Relaxed structures: IrCo11

The amount of Rh in IrCo11 was varied, by putting it in place of one Co atom (site 3 of 6) in cells of 36 and 12 atoms. In each cell the atoms and the lattice relaxed.

IrCo11 (P-6m2), spin-polarized, relaxed in AM05 (VASP):
{"group": "P-6m2", "cell": {"a": 2.504, "c": 23.811}, "sites": [["Co", "1e", "2/3", "1/3", 0], ["Co", "2h", "1/3", "2/3", 0.0821], ["Co", "2h", "1/3", "2/3", 0.2462], ["Co", "2h", "1/3", "2/3", 0.41], ["Co", "2i", "2/3", "1/3", 0.1643], ["Co", "2i", "2/3", "1/3", 0.3287], ["Ir", "1f", "2/3", "1/3", 0.5]]}

Rh substituting for Co (site 3 of 6) in IrCo11 (P-6m2), 3.03% Rh, spin-polarized, relaxed in PBEsol (our DFT code):
{"group": "P31m", "cell": {"a": 4.36, "c": 23.956}, "sites": [["Co", "1a", 0, 0, 0.3302], ["Co", "1a", 0, 0, 0.6713], ["Co", "1a", 0, 0, 0.8348], ["Co", "1a", 0, 0, 0.9986], ["Co", "2b", "1/3", "2/3", 0.1644], ["Co", "2b", "1/3", "2/3", 0.3305], ["Co", "2b", "1/3", "2/3", 0.6712], ["Co", "2b", "1/3", "2/3", 0.8349], ["Co", "2b", "1/3", "2/3", 0.9982], ["Co", "3c", 0, 0.6616, 0.0799], ["Co", "3c", 0, 0.6616, 0.2485], ["Co", "3c", 0, 0.6666, 0.5903], ["Co", "3c", 0, 0.6666, 0.7533], ["Co", "3c", 0, 0.667, 0.4114], ["Co", "3c", 0, 0.667, 0.9166], ["Ir", "1a", 0, 0, 0.501], ["Ir", "2b", "1/3", "2/3", 0.5008], ["Rh", "1a", 0, 0, 0.1643]]}

Rh substituting for Co (site 3 of 6) in IrCo11 (P-6m2), 9.09% Rh, spin-polarized, relaxed in PBEsol (our DFT code):
12
Lattice="2.5384 0 0 -1.2692 2.1983 0 0 0 24.0494" pbc="T T T"
Co 0 1.466 1.83
Rh 1.269 0.733 3.95
Co 0 1.466 6.068
Co 1.269 0.733 8.008
Co 0 1.466 9.947
Ir 1.269 0.733 12.079
Co 0 1.466 14.213
Co 1.269 0.733 16.145
Co 0 1.466 18.099
Co 1.269 0.733 20.046
Co 0 1.466 21.991
Co 1.269 0.733 23.947

Rh substituting for Co (site 3 of 6) in IrCo11 (P-6m2), 9.09% Rh, spin-polarized, relaxed in AM05 (VASP):
12
Lattice="2.5321 0 0 -1.266 2.1928 0 0 0 23.9839" pbc="T T T"
Co 0 1.462 1.828
Rh 1.266 0.731 3.94
Co 0 1.462 6.051
Co 1.266 0.731 7.986
Co 0 1.462 9.92
Ir 1.266 0.731 12.045
Co 0 1.462 14.172
Co 1.266 0.731 16.099
Co 0 1.462 18.049
Co 1.266 0.731 19.991
Co 0 1.462 21.931
Co 1.266 0.731 23.883
